Relaxed structures: MgInBi

One point defect at a time was put into MgInBi: Bi-on-In antisite; In interstitial; Bi interstitial. The perfect cell has 24 atoms. Its lattice was held, and the atoms relaxed.

A neutral Bi-on-In antisite in MgInBi (F-43m), 24-atom cell, relaxed in r2SCAN (VASP):
{"group": "F-43m", "cell": {"a": 14.114}, "sites": [["Bi", "4a", 0, 0, 0], ["Bi", "4b", 0, 0, 0.5], ["Bi", "4d", 0.25, 0.25, 0.75], ["Bi", "24g", 0.0007, 0.25, 0.25], ["In", "4c", 0.25, 0.25, 0.25], ["In", "24f", 0, 0, 0.2489], ["Mg", "16e", 0.124, 0.124, 0.624], ["Mg", "16e", 0.125, 0.125, 0.125]]}

A neutral Bi-on-In antisite in MgInBi (F-43m), 24-atom cell, relaxed in PBEsol (VASP):
{"group": "F-43m", "cell": {"a": 14.012}, "sites": [["Bi", "4a", 0, 0, 0], ["Bi", "4b", 0, 0, 0.5], ["Bi", "4d", 0.25, 0.25, 0.75], ["Bi", "24g", 0.0001, 0.25, 0.25], ["In", "4c", 0.25, 0.25, 0.25], ["In", "24f", 0, 0, 0.2486], ["Mg", "16e", 0.1235, 0.1235, 0.6235], ["Mg", "16e", 0.1251, 0.1251, 0.1251]]}

A neutral In interstitial in MgInBi (F-43m), 24-atom cell, relaxed in r2SCAN (VASP):
25
Lattice="0 7.057 7.057 7.057 0 7.057 7.057 7.057 0" pbc="T T T"
Bi 1.86 1.668 1.554
Bi 5.246 5.34 1.673
Bi 1.74 5.269 5.143
Bi 5.317 8.845 5.143
In 8.808 8.834 5.051
Bi 5.319 1.791 5.183
In 5.328 5.258 5.207
Bi 8.795 5.266 5.183
Mg 3.468 3.518 6.909
Mg 7.068 7.118 6.909
Mg 7.057 10.586 7.05
Bi 5.197 5.389 8.611
In 8.906 5.378 8.618
In 12.265 8.736 8.618
Bi 8.868 8.774 8.73
In 5.198 8.727 8.755
In 8.916 12.444 8.755
In 7.057 3.529 10.182
Mg 7.057 10.586 10.404
Mg 3.529 7.057 10.574
Mg 10.586 7.057 10.567
In 12.363 12.337 12.108
In 8.786 8.856 12.264
Mg 7.046 6.996 13.966
Mg 10.646 10.597 13.966

A neutral In interstitial in MgInBi (F-43m), 24-atom cell, relaxed in PBEsol (VASP):
25
Lattice="0 7.0058 7.0058 7.0058 0 7.0058 7.0058 7.0058 0" pbc="T T T"
Bi 1.788 1.715 1.575
Bi 5.221 5.288 1.628
Bi 5.27 1.767 5.118
In 5.28 5.229 5.139
Bi 8.741 5.238 5.118
Bi 1.792 5.295 5.13
Bi 5.213 8.716 5.13
In 8.82 8.694 5.07
Mg 3.482 3.496 6.867
Mg 7.013 7.027 6.867
Mg 7.006 10.509 6.901
Bi 5.218 5.291 8.581
In 8.773 5.27 8.586
Bi 8.791 8.723 8.634
In 12.244 8.741 8.586
In 5.175 8.677 8.666
In 8.837 12.34 8.666
In 7.006 3.503 10.342
Mg 7.006 10.509 10.317
Mg 3.503 7.006 10.398
Mg 10.509 7.006 10.382
In 8.732 8.783 12.145
In 12.197 12.323 12.076
Mg 6.999 6.985 13.873
Mg 10.53 10.516 13.873

A neutral Bi interstitial in MgInBi (F-43m), 24-atom cell, relaxed in r2SCAN (VASP):
25
Lattice="0 7.057 7.057 7.057 0 7.057 7.057 7.057 0" pbc="T T T"
Mg 6.953 7.184 0.242
Bi 1.85 1.769 1.682
Bi 5.261 5.215 1.685
Mg 6.862 3.421 3.605
Mg 3.427 6.821 3.603
Mg 10.394 6.848 3.563
Mg 7.13 10.513 3.588
In 3.475 3.635 3.799
Bi 5.228 1.492 5.323
Bi 5.28 8.618 5.26
Bi 8.616 5.172 5.378
Bi 8.66 8.597 5.424
Bi 1.524 5.399 5.517
In 5.4 5.38 5.548
Mg 10.519 10.509 7.022
Mg 7.028 7.126 7.365
In 8.777 5.17 8.681
In 8.679 12.201 8.845
Bi 5.233 5.162 8.881
In 5.091 8.72 8.871
Bi 8.875 8.82 9.026
In 12.179 8.816 9.004
In 8.7 8.715 12.377
In 12.409 12.366 12.368
Mg 10.637 10.521 13.89

A neutral Bi interstitial in MgInBi (F-43m), 24-atom cell, relaxed in PBEsol (VASP):
25
Lattice="0 7.0058 7.0058 7.0058 0 7.0058 7.0058 7.0058 0" pbc="T T T"
Mg 3.482 3.449 0.051
Bi 5.292 5.27 1.714
Bi 1.714 1.648 1.789
Mg 6.91 3.433 3.546
In 3.456 3.57 3.597
Mg 3.407 6.828 3.591
Mg 6.962 10.44 3.563
Bi 5.218 1.592 5.304
Bi 5.181 8.638 5.299
Bi 8.637 5.166 5.354
Bi 1.543 5.252 5.433
In 5.315 5.272 5.397
Bi 8.587 8.561 5.391
Mg 10.454 10.445 7.005
Mg 13.948 7.066 7.107
Mg 6.895 6.953 7.169
In 8.631 5.224 8.716
Bi 5.181 5.142 8.822
In 5.199 8.635 8.792
Bi 8.724 8.682 8.846
In 8.668 12.171 8.782
In 12.123 8.696 8.881
Mg 10.427 13.859 10.571
In 8.701 8.693 12.314
In 12.241 12.209 12.345
